Relaxed structures: Hf3SSeTe4

Hydrostatic pressure was applied to Hf3SSeTe4. The atoms and the lattice relaxed at each pressure.

Hf3SSeTe4 (P3m1), relaxed in rev-vdW-DF2 (VASP):
{"group": "P3m1", "cell": {"a": 3.83, "c": 19.622}, "sites": [["Hf", "1a", 0, 0, 0.0146], ["Hf", "1a", 0, 0, 0.3311], ["Hf", "1a", 0, 0, 0.6583], ["S", "1b", "1/3", "2/3", 0.0798], ["Se", "1c", "2/3", "1/3", 0.582], ["Te", "1b", "1/3", "2/3", 0.4243], ["Te", "1b", "1/3", "2/3", 0.7532], ["Te", "1c", "2/3", "1/3", 0.2378], ["Te", "1c", "2/3", "1/3", 0.9189]]}

Hf3SSeTe4 (P3m1), at 2 GPa, relaxed in r2SCAN+D3(BJ) (VASP):
{"group": "P3m1", "cell": {"a": 3.819, "c": 19.003}, "sites": [["Hf", "1a", 0, 0, 0.0147], ["Hf", "1a", 0, 0, 0.3307], ["Hf", "1a", 0, 0, 0.6587], ["S", "1b", "1/3", "2/3", 0.081], ["Se", "1c", "2/3", "1/3", 0.5812], ["Te", "1b", "1/3", "2/3", 0.425], ["Te", "1b", "1/3", "2/3", 0.7546], ["Te", "1c", "2/3", "1/3", 0.2363], ["Te", "1c", "2/3", "1/3", 0.9178]]}

Hf3SSeTe4 (P3m1), at 2 GPa, relaxed in rev-vdW-DF2 (VASP):
{"group": "P3m1", "cell": {"a": 3.778, "c": 19.038}, "sites": [["Hf", "1a", 0, 0, 0.0145], ["Hf", "1a", 0, 0, 0.3308], ["Hf", "1a", 0, 0, 0.6588], ["S", "1b", "1/3", "2/3", 0.0829], ["Se", "1c", "2/3", "1/3", 0.5791], ["Te", "1b", "1/3", "2/3", 0.4274], ["Te", "1b", "1/3", "2/3", 0.7568], ["Te", "1c", "2/3", "1/3", 0.2342], ["Te", "1c", "2/3", "1/3", 0.9156]]}

Hf3SSeTe4 (P3m1), at 4 GPa, relaxed in r2SCAN+D3(BJ) (VASP):
{"group": "P3m1", "cell": {"a": 3.772, "c": 18.658}, "sites": [["Hf", "1a", 0, 0, 0.0144], ["Hf", "1a", 0, 0, 0.3306], ["Hf", "1a", 0, 0, 0.659], ["S", "1b", "1/3", "2/3", 0.083], ["Se", "1c", "2/3", "1/3", 0.5793], ["Te", "1b", "1/3", "2/3", 0.4273], ["Te", "1b", "1/3", "2/3", 0.7571], ["Te", "1c", "2/3", "1/3", 0.2339], ["Te", "1c", "2/3", "1/3", 0.9154]]}

Hf3SSeTe4 (P3m1), at 4 GPa, relaxed in rev-vdW-DF2 (VASP):
{"group": "P3m1", "cell": {"a": 3.737, "c": 18.673}, "sites": [["Hf", "1a", 0, 0, 0.0144], ["Hf", "1a", 0, 0, 0.3307], ["Hf", "1a", 0, 0, 0.6591], ["S", "1b", "1/3", "2/3", 0.085], ["Se", "1c", "2/3", "1/3", 0.5771], ["Te", "1b", "1/3", "2/3", 0.4294], ["Te", "1b", "1/3", "2/3", 0.7591], ["Te", "1c", "2/3", "1/3", 0.232], ["Te", "1c", "2/3", "1/3", 0.9134]]}

Hf3SSeTe4 (P3m1), at 6 GPa, relaxed in r2SCAN+D3(BJ) (VASP):
{"group": "P3m1", "cell": {"a": 3.73, "c": 18.412}, "sites": [["Hf", "1a", 0, 0, 0.0142], ["Hf", "1a", 0, 0, 0.3306], ["Hf", "1a", 0, 0, 0.6592], ["S", "1b", "1/3", "2/3", 0.0845], ["Se", "1c", "2/3", "1/3", 0.5778], ["Te", "1b", "1/3", "2/3", 0.429], ["Te", "1b", "1/3", "2/3", 0.759], ["Te", "1c", "2/3", "1/3", 0.232], ["Te", "1c", "2/3", "1/3", 0.9136]]}

Hf3SSeTe4 (P3m1), at 6 GPa, relaxed in rev-vdW-DF2 (VASP):
{"group": "P3m1", "cell": {"a": 3.699, "c": 18.408}, "sites": [["Hf", "1a", 0, 0, 0.0141], ["Hf", "1a", 0, 0, 0.3305], ["Hf", "1a", 0, 0, 0.6595], ["S", "1b", "1/3", "2/3", 0.0866], ["Se", "1c", "2/3", "1/3", 0.5756], ["Te", "1b", "1/3", "2/3", 0.4309], ["Te", "1b", "1/3", "2/3", 0.761], ["Te", "1c", "2/3", "1/3", 0.2302], ["Te", "1c", "2/3", "1/3", 0.9116]]}

Hf3SSeTe4 (P3m1), at 8 GPa, relaxed in r2SCAN+D3(BJ) (VASP):
{"group": "P3m1", "cell": {"a": 3.696, "c": 18.2}, "sites": [["Hf", "1a", 0, 0, 0.0139], ["Hf", "1a", 0, 0, 0.3305], ["Hf", "1a", 0, 0, 0.6595], ["S", "1b", "1/3", "2/3", 0.0858], ["Se", "1c", "2/3", "1/3", 0.5766], ["Te", "1b", "1/3", "2/3", 0.4304], ["Te", "1b", "1/3", "2/3", 0.7605], ["Te", "1c", "2/3", "1/3", 0.2306], ["Te", "1c", "2/3", "1/3", 0.9121]]}

Hf3SSeTe4 (P3m1), at 8 GPa, relaxed in rev-vdW-DF2 (VASP):
{"group": "P3m1", "cell": {"a": 3.663, "c": 18.24}, "sites": [["Hf", "1a", 0, 0, 0.0141], ["Hf", "1a", 0, 0, 0.3304], ["Hf", "1a", 0, 0, 0.6595], ["S", "1b", "1/3", "2/3", 0.0881], ["Se", "1c", "2/3", "1/3", 0.5743], ["Te", "1b", "1/3", "2/3", 0.4319], ["Te", "1b", "1/3", "2/3", 0.7622], ["Te", "1c", "2/3", "1/3", 0.2289], ["Te", "1c", "2/3", "1/3", 0.9105]]}
